Relaxed structures: GaInAsSb

One point defect at a time was put into GaInAsSb: Ga vacancy (next to 4 As); As vacancy (next to 4 In); In-on-Sb antisite (next to 3 Ga and 1 In). The perfect cell has 36 atoms. Its lattice was held, and the atoms relaxed.

A neutral Ga vacancy (next to 4 As) in GaInAsSb (P3m1), 36-atom cell, spin-polarized, relaxed in PBE:
{"group": "P31m", "cell": {"a": 7.595, "c": 21.524}, "sites": [["As", "1a", 0, 0, 0.7436], ["As", "2b", "1/3", "2/3", 0.7203], ["As", "3c", 0, 0.346, 0.8645], ["As", "3c", 0, 0.6691, 0.56], ["Ga", "2b", "1/3", "2/3", 0.8368], ["Ga", "3c", 0, 0.3337, 0.9783], ["Ga", "3c", 0, 0.6669, 0.1493], ["In", "1a", 0, 0, 0.3268], ["In", "2b", "1/3", "2/3", 0.326], ["In", "3c", 0, 0.3343, 0.519], ["In", "3c", 0, 0.683, 0.6874], ["Sb", "1a", 0, 0, 0.1934], ["Sb", "2b", "1/3", "2/3", 0.1929], ["Sb", "3c", 0, 0.3343, 0.3831], ["Sb", "3c", 0, 0.6688, 0.0241]]}

A neutral As vacancy (next to 4 In) in GaInAsSb (P3m1), 36-atom cell, relaxed in PBE:
{"group": "P31m", "cell": {"a": 7.595, "c": 21.524}, "sites": [["As", "2b", "1/3", "2/3", 0.5511], ["As", "3c", 0, 0.3331, 0.717], ["As", "3c", 0, 0.665, 0.8673], ["Ga", "1a", 0, 0, 0.1531], ["Ga", "2b", "1/3", "2/3", 0.153], ["Ga", "3c", 0, 0.3292, 0.8341], ["Ga", "3c", 0, 0.6661, 0.9838], ["In", "1a", 0, 0, 0.6734], ["In", "2b", "1/3", "2/3", 0.6745], ["In", "3c", 0, 0.3286, 0.3303], ["In", "3c", 0, 0.716, 0.5258], ["Sb", "1a", 0, 0, 0.0274], ["Sb", "2b", "1/3", "2/3", 0.0275], ["Sb", "3c", 0, 0.3341, 0.1964], ["Sb", "3c", 0, 0.6659, 0.388]]}

A neutral In-on-Sb antisite (next to 3 Ga and 1 In) in GaInAsSb (P3m1), 36-atom cell, relaxed in PBE:
{"group": "P31m", "cell": {"a": 7.595, "c": 21.524}, "sites": [["As", "1a", 0, 0, 0.7217], ["As", "2b", "1/3", "2/3", 0.7217], ["As", "3c", 0, 0.3329, 0.8694], ["As", "3c", 0, 0.6682, 0.5568], ["Ga", "1a", 0, 0, 0.8375], ["Ga", "2b", "1/3", "2/3", 0.8377], ["Ga", "3c", 0, 0.3298, 0.985], ["Ga", "3c", 0, 0.6712, 0.1519], ["In", "1a", 0, 0, 0.1948], ["In", "1a", 0, 0, 0.3241], ["In", "2b", "1/3", "2/3", 0.3268], ["In", "3c", 0, 0.3352, 0.516], ["In", "3c", 0, 0.6667, 0.6813], ["Sb", "2b", "1/3", "2/3", 0.1935], ["Sb", "3c", 0, 0.3308, 0.383], ["Sb", "3c", 0, 0.6637, 0.0275]]}
